Relaxed structures: BaPr2CuO5

In BaPr2CuO5, one O atom in 20 (4-fold site) was replaced by N, F or S. All runs used one cell of 36 atoms, in which the atoms and the lattice relaxed.

BaPr2CuO5 (P4/mbm), spin-polarized, relaxed in PBEsol:
{"group": "P4/mbm", "cell": {"a": 6.577, "c": 5.811}, "sites": [["Ba", "2a", 0, 0, 0], ["Cu", "2d", 0, 0.5, 0], ["O", "2b", 0, 0, 0.5], ["O", "8k", 0.1458, 0.3542, 0.2507], ["Pr", "4h", 0.172, 0.672, 0.5]]}

F substituting for O (4-fold site) in BaPr2CuO5 (P4/mbm), 1 in 20, spin-polarized, relaxed in PBEsol:
{"group": "I4/m", "cell": {"a": 9.334, "c": 11.628}, "sites": [["Ba", "4d", 0, 0.5, 0.25], ["Ba", "4e", 0, 0, 0.2527], ["Cu", "8f", 0.25, 0.25, 0.25], ["F", "2a", 0, 0, 0], ["O", "2b", 0, 0, 0.5], ["O", "4c", 0, 0.5, 0], ["O", "16i", 0.1016, 0.7485, 0.3755], ["O", "16i", 0.1035, 0.7557, 0.1233], ["Pr", "8h", 0.0792, 0.2599, 0], ["Pr", "8h", 0.0817, 0.2481, 0.5]]}
